Relaxed structures from a DFT study of Al on Zr's site in ZrO2 (P21/c)

They can include metastable forms and reference structures, such as a clean host or a free molecule. Learned potentials proposed many of the starting structures, and made any amorphous part.

A periodic cell (AlO48Zr23, net moment 1 μB), relaxed in HSE06:
72
Lattice="6.0144 -5.2253 -5.2696 6.0144 5.2253 -5.2696 3.4302 0 10.5104" pbc="T T T"
O 8.56 0.925 -7.116
Zr 10.259 -0.227 -6.808
Zr 7.367 2.412 -6.37
O 9.049 -1.736 -6.003
O 10.95 1.278 -5.459
O 6.259 -1.226 -5.153
O 11.392 -1.269 -5.135
O 6.231 4.168 -5.007
O 8.122 1.708 -4.478
O 7.989 -3.728 -4.417
Zr 9.892 -2.364 -4.161
Zr 9.807 2.871 -4.17
Zr 6.918 0.23 -3.751
Zr 12.096 0.25 -3.757
O 8.599 -0.98 -3.426
O 5.458 -3.999 -2.892
O 5.375 1.344 -2.765
O 10.498 1.345 -2.799
O 5.809 -1.386 -2.525
O 10.975 -1.334 -2.537
O 5.86 3.884 -2.476
O 7.668 -4.395 -1.865
O 7.698 0.879 -1.855
O 12.827 0.931 -1.883
O 2.534 0.904 -1.803
Zr 4.251 -0.232 -1.545
Zr 9.411 -0.22 -1.548
Zr 14.578 -0.154 -1.512
Zr 6.506 -2.875 -1.17
Zr 6.515 2.375 -1.109
O 3.052 -1.712 -0.787
O 8.214 -1.73 -0.826
O 8.215 3.499 -0.797
O 10.081 1.276 -0.15
O 4.91 1.281 -0.131
O 5.379 -1.258 0.108
O 10.539 -1.253 0.097
O 7.268 -3.51 0.745
O 7.252 1.718 0.78
O 12.421 1.704 0.758
Zr 8.966 -2.384 1.056
Zr 8.958 2.861 1.108
Zr 6.059 0.22 1.506
Zr 11.212 0.24 1.502
O 2.563 -0.903 1.847
O 7.765 -0.898 1.825
Al 0.935 -0.007 1.819
O 7.774 4.344 1.84
O 12.897 -0.928 1.867
O 9.692 -3.878 2.408
O 4.496 1.355 2.481
O 9.659 1.353 2.48
O 4.93 -1.329 2.743
O 10.088 -1.33 2.723
O 10.099 3.897 2.786
O 6.838 0.931 3.391
Zr 3.386 -0.21 3.726
Zr 8.522 -0.201 3.72
Zr 10.735 -2.818 4.059
Zr 5.63 -2.817 4.151
Zr 5.663 2.407 4.156
O 7.292 -1.639 4.474
O 7.371 3.553 4.48
O 9.094 -3.725 4.89
O 4.094 1.286 5.089
O 9.223 1.331 5.11
O 4.514 -1.263 5.403
O 6.423 1.728 6.033
Zr 8.156 -2.446 6.318
Zr 8.152 2.9 6.351
Zr 5.246 0.223 6.759
O 6.923 -0.908 7.1

A periodic cell (AlO48Zr23, charge -1), relaxed in HSE06:
72
Lattice="6.0144 -5.2253 -5.2696 6.0144 5.2253 -5.2696 3.4302 0 10.5104" pbc="T T T"
O 8.563 0.915 -7.104
Zr 10.285 -0.238 -6.812
Zr 7.327 -2.885 -6.362
Zr 7.364 2.417 -6.37
O 9.042 -1.742 -6.042
O 10.947 1.265 -5.448
O 11.364 -1.292 -5.143
O 6.235 -1.215 -5.141
O 6.261 4.159 -5.048
O 7.992 -3.611 -4.45
O 8.111 1.725 -4.474
Zr 9.725 -2.457 -4.175
Zr 9.803 2.874 -4.162
Zr 12.055 0.206 -3.762
Zr 6.914 0.237 -3.742
O 8.609 -0.911 -3.431
O 5.465 -3.98 -2.871
O 10.484 1.342 -2.795
O 5.363 1.356 -2.764
O 5.815 -1.379 -2.512
O 10.948 -1.352 -2.517
O 5.868 3.894 -2.491
O 7.696 -4.377 -1.863
O 2.55 0.886 -1.856
O 12.801 0.891 -1.874
O 7.679 0.881 -1.836
Zr 4.253 -0.236 -1.545
Zr 9.401 -0.225 -1.544
Zr 14.572 -0.163 -1.527
Zr 6.511 -2.883 -1.158
Zr 6.488 2.398 -1.102
O 3.057 -1.717 -0.793
O 8.217 -1.744 -0.821
O 8.211 3.494 -0.79
O 4.915 1.26 -0.135
O 10.076 1.268 -0.141
O 5.383 -1.272 0.117
O 10.538 -1.264 0.115
O 7.258 -3.525 0.765
O 7.255 1.717 0.789
O 12.406 1.71 0.775
Zr 8.969 -2.4 1.081
Zr 8.962 2.852 1.105
Zr 6.057 0.223 1.507
Zr 11.209 0.225 1.521
Al 1.032 0.143 1.733
O 2.579 -0.898 1.847
O 7.769 -0.901 1.821
O 12.91 -0.913 1.85
O 7.761 4.333 1.83
O 9.683 -3.903 2.424
O 4.491 1.327 2.487
O 9.653 1.343 2.49
O 4.942 -1.343 2.747
O 10.086 -1.35 2.744
O 10.101 3.884 2.762
O 6.835 0.917 3.396
Zr 3.389 -0.225 3.726
Zr 8.533 -0.22 3.726
Zr 5.659 2.406 4.15
Zr 5.635 -2.834 4.155
O 7.292 -1.663 4.46
O 7.377 3.536 4.466
O 9.049 -3.762 4.91
O 4.094 1.278 5.099
O 9.222 1.334 5.112
O 4.515 -1.268 5.389
O 6.433 1.737 6.03
Zr 8.162 -2.454 6.326
Zr 8.173 2.917 6.348
Zr 5.256 0.23 6.754
O 6.933 -0.915 7.084

A periodic cell (AlO48Zr23, charge +1), relaxed in DD-RSH-CAM:
72
Lattice="6.0144 -5.2253 -5.2696 6.0144 5.2253 -5.2696 3.4302 0 10.5104" pbc="T T T"
O 8.543 0.901 -7.111
Zr 10.271 -0.157 -6.813
Zr 7.38 2.394 -6.357
O 9.062 -1.774 -5.928
O 10.977 1.299 -5.403
O 6.25 -1.239 -5.148
O 11.442 -1.216 -5.127
O 6.181 4.064 -5.019
O 7.069 -3.919 -4.687
O 8.158 1.677 -4.505
Zr 9.825 2.866 -4.17
Zr 4.689 -2.369 -4.102
Zr 10.036 -2.274 -4.141
Zr 6.951 0.218 -3.76
Zr 12.143 0.291 -3.735
O 8.644 -0.982 -3.406
O 5.411 1.344 -2.77
O 10.581 1.369 -2.773
O 5.258 -3.932 -2.743
O 5.811 -1.355 -2.509
O 11.016 -1.304 -2.516
O 5.855 3.905 -2.48
O 7.647 -4.351 -2.038
O 7.743 0.914 -1.889
O 2.578 0.961 -1.857
O 12.947 0.982 -1.889
Zr 4.246 -0.21 -1.522
Zr 9.415 -0.225 -1.542
Zr 6.5 -2.884 -1.189
Zr 6.546 2.366 -1.122
O 3.048 -1.695 -0.774
O 8.198 -1.705 -0.814
O 8.201 3.544 -0.775
O 10.116 1.277 -0.158
O 4.934 1.318 -0.135
O 10.527 -1.262 0.105
O 5.361 -1.233 0.127
O 7.332 -3.571 0.669
O 7.287 1.686 0.741
O 12.459 1.684 0.746
Zr 8.96 -2.378 1.045
Zr 8.982 2.835 1.092
Zr 6.075 0.218 1.507
Zr 11.23 0.242 1.498
O 2.551 -0.935 1.841
Al 0.907 -0.155 1.799
O 12.878 -0.974 1.912
O 7.745 -0.94 1.858
O 7.776 4.29 1.887
O 9.703 -3.856 2.432
O 4.5 1.387 2.454
O 9.677 1.351 2.467
O 10.091 -1.302 2.718
O 4.907 -1.301 2.759
O 10.1 3.888 2.79
O 6.841 0.929 3.376
Zr 3.352 -0.207 3.698
Zr 8.524 -0.201 3.73
Zr 8.545 4.946 3.728
Zr 10.826 -2.739 3.987
Zr 5.657 -2.808 4.164
Zr 5.646 2.379 4.158
O 7.336 -1.664 4.515
O 7.33 3.539 4.5
O 9.281 -3.813 5.057
O 4.083 1.271 5.075
O 9.239 1.309 5.107
O 4.52 -1.277 5.41
O 6.417 1.684 6.002
Zr 8.119 2.856 6.364
Zr 5.216 0.226 6.761
O 6.901 -0.914 7.138

A periodic cell (AlO48Zr23, net moment 1 μB), relaxed in DD-RSH-CAM:
72
Lattice="6.0144 -5.2253 -5.2696 6.0144 5.2253 -5.2696 3.4302 0 10.5104" pbc="T T T"
O 8.577 0.941 -7.142
Zr 10.255 -0.231 -6.803
Zr 7.377 2.405 -6.378
O 9.039 -1.724 -5.984
O 10.969 1.277 -5.475
O 11.378 -1.269 -5.12
O 6.243 -1.221 -5.142
O 6.212 4.178 -4.985
O 8.14 1.685 -4.506
O 7.992 -3.743 -4.434
Zr 9.892 -2.358 -4.158
Zr 9.799 2.872 -4.164
Zr 6.926 0.234 -3.754
Zr 12.104 0.251 -3.758
O 8.591 -0.992 -3.406
O 5.475 -4.001 -2.907
O 5.393 1.34 -2.777
O 10.516 1.345 -2.813
O 5.796 -1.39 -2.515
O 10.96 -1.334 -2.524
O 5.843 3.885 -2.458
O 7.68 -4.381 -1.891
O 7.717 0.902 -1.88
O 12.841 0.953 -1.908
O 2.545 0.918 -1.823
Zr 4.246 -0.237 -1.545
Zr 9.408 -0.221 -1.548
Zr 14.571 -0.153 -1.506
Zr 6.512 -2.881 -1.175
Zr 6.523 2.372 -1.111
O 3.037 -1.692 -0.762
O 8.2 -1.71 -0.804
O 8.198 3.523 -0.767
O 10.099 1.277 -0.165
O 4.927 1.285 -0.144
O 5.358 -1.256 0.124
O 10.523 -1.255 0.108
O 7.285 -3.534 0.719
O 12.435 1.684 0.733
O 7.267 1.694 0.757
Zr 8.96 -2.382 1.059
Zr 8.952 2.864 1.112
Zr 6.063 0.222 1.504
Zr 11.219 0.241 1.496
O 7.748 -0.919 1.849
Al 0.933 -0.01 1.828
O 2.537 -0.935 1.879
O 12.887 -0.946 1.889
O 7.761 4.324 1.868
O 9.71 -3.876 2.393
O 4.51 1.352 2.465
O 9.676 1.351 2.464
O 10.075 -1.327 2.734
O 4.911 -1.326 2.755
O 10.081 3.896 2.804
O 6.852 0.951 3.369
Zr 3.378 -0.215 3.73
Zr 8.515 -0.202 3.721
Zr 10.737 -2.817 4.049
Zr 5.636 -2.818 4.149
Zr 5.669 2.404 4.155
O 7.28 -1.62 4.496
O 7.356 3.575 4.507
O 9.098 -3.71 4.868
O 4.109 1.288 5.074
O 9.238 1.339 5.096
O 4.498 -1.264 5.419
O 6.438 1.709 6.011
Zr 8.154 -2.447 6.315
Zr 8.149 2.904 6.354
Zr 5.252 0.226 6.756
O 6.908 -0.928 7.122

A periodic cell (AlO48Zr23, charge -1), relaxed in DD-RSH-CAM:
72
Lattice="6.0144 -5.2253 -5.2696 6.0144 5.2253 -5.2696 3.4302 0 10.5104" pbc="T T T"
O 8.583 0.934 -7.136
Zr 10.282 -0.244 -6.807
Zr 7.339 -2.885 -6.368
Zr 7.377 2.406 -6.381
O 9.031 -1.722 -6.017
O 10.971 1.261 -5.469
O 11.351 -1.294 -5.127
O 6.213 -1.209 -5.126
O 6.238 4.171 -5.025
O 8.001 -3.62 -4.474
O 8.132 1.7 -4.503
Zr 9.724 -2.452 -4.175
Zr 9.794 2.877 -4.156
Zr 12.064 0.21 -3.763
Zr 6.923 0.241 -3.746
O 8.594 -0.938 -3.404
O 5.486 -3.981 -2.889
O 5.383 1.349 -2.78
O 10.501 1.339 -2.812
O 5.8 -1.381 -2.498
O 10.936 -1.348 -2.498
O 5.84 3.885 -2.465
O 7.711 -4.354 -1.89
O 2.563 0.904 -1.878
O 7.701 0.908 -1.866
O 12.819 0.923 -1.904
Zr 4.246 -0.244 -1.543
Zr 9.397 -0.229 -1.541
Zr 14.564 -0.164 -1.522
Zr 6.52 -2.886 -1.163
Zr 6.493 2.389 -1.104
O 3.042 -1.699 -0.767
O 8.201 -1.719 -0.792
O 8.19 3.521 -0.76
O 4.93 1.259 -0.151
O 10.095 1.269 -0.159
O 5.359 -1.272 0.137
O 10.52 -1.268 0.132
O 7.279 -3.554 0.735
O 12.425 1.682 0.743
O 7.271 1.689 0.762
Zr 8.962 -2.397 1.085
Zr 8.954 2.854 1.11
Zr 6.061 0.224 1.504
Zr 11.218 0.225 1.514
Al 1.042 0.157 1.734
O 2.558 -0.916 1.873
O 7.749 -0.928 1.851
O 12.902 -0.934 1.874
O 7.744 4.306 1.86
O 9.7 -3.905 2.409
O 4.504 1.324 2.469
O 9.674 1.337 2.47
O 4.918 -1.343 2.762
O 10.069 -1.347 2.758
O 10.08 3.88 2.785
O 6.851 0.943 3.368
Zr 3.378 -0.227 3.729
Zr 8.526 -0.222 3.728
Zr 5.665 2.401 4.15
Zr 5.638 -2.835 4.151
O 7.278 -1.641 4.487
O 7.356 3.569 4.5
O 9.053 -3.739 4.882
O 4.111 1.28 5.083
O 9.242 1.344 5.095
O 4.496 -1.27 5.408
O 6.448 1.712 6.004
Zr 8.16 -2.453 6.325
Zr 8.171 2.922 6.351
Zr 5.263 0.232 6.75
O 6.913 -0.945 7.113
